Computed properties of Pb2MgZnTe4 (Pmmm)

Pb2MgZnTe4 was derived from Pb2CdZnSe4 (Pmmm; itself made from PbCdTe2 by substitution) by replacing Cd by Mg, then replacing Se by Te.

Method
The geometry is from r2SCAN (VASP, 450 eV cutoff) under symmetry constraints. Single-point runs followed with LDA (GPAW). Values from PBEsol (VASP) and the machine-learned potential SevenNet-0 follow a separate relaxation.

Computing times, on virtual CPUs of a shared Intel Xeon server
Method | k-points | One run
r2SCAN (VASP) | 10×7×5 | not given
r2SCAN (GPAW) | 10×7×5 | 5.6 min on 8 CPUs
PBEsol (VASP) | 10×7×5 | not given
LDA (GPAW) | 10×7×5 | 2.4 min on 6 CPUs
OFR2 (VASP) | 10×7×5 | not given
r2SCAN+rVV10 (VASP) | 10×7×5 | not given
HSE06 (VASP) | 8×6×4 | not given
HSEsol (VASP) | 8×6×4 | not given
SevenNet-0 | n/a | under 1 s on 1 CPU
One run is the wall time to compute the 8-atom cell from scratch, at fixed geometry with those k-points, plus any analysis of its bands, orbitals and charges, which differs between methods. HSE06 (VASP) takes its exact exchange from every second k-point along each axis. HSEsol (VASP) takes its exact exchange from every second k-point along each axis.

A machine-learned potential finds that this structure, once disturbed, distorts and gains at least 80 meV per atom. The density of states is a broadened average over interpolated bands, and can be 20% or more from the value at the Fermi level itself.

Structure
The crystal is orthorhombic (Pmmm). Its primitive cell in fractional coordinates:
a, b, c = 4.416, 6.218, 8.85 Å; α, β, γ = 90°, 90°, 90°
Zn 0 0 0
Te 0 0.5 0
Te 0.5 0 0.2446
Te 0 0.5 0.5
Te 0.5 0 0.7554
Mg 0 0 0.5
Pb 0.5 0.5 0.248
Pb 0.5 0.5 0.752

Properties
Property | r2SCAN | PBEsol | SevenNet-0 | LDA
Formation energy (eV/atom) | −0.445 | −0.331 | −0.390 | n/a
Volume per atom (Å³) | 30.38 | 29.32 | 30.50 | n/a
Density of states at E_F (states/eV per atom) | 0.18 | 0.23 | n/a | 0.25

It has no band gap in r2SCAN, and the states at the Fermi level are mainly Te p and Pb s. It has none in HSE06 or HSEsol either.

Stability
At 0 K, SevenNet-0 finds it unstable, with imaginary vibration at the zone centre (down to 88i cm⁻¹).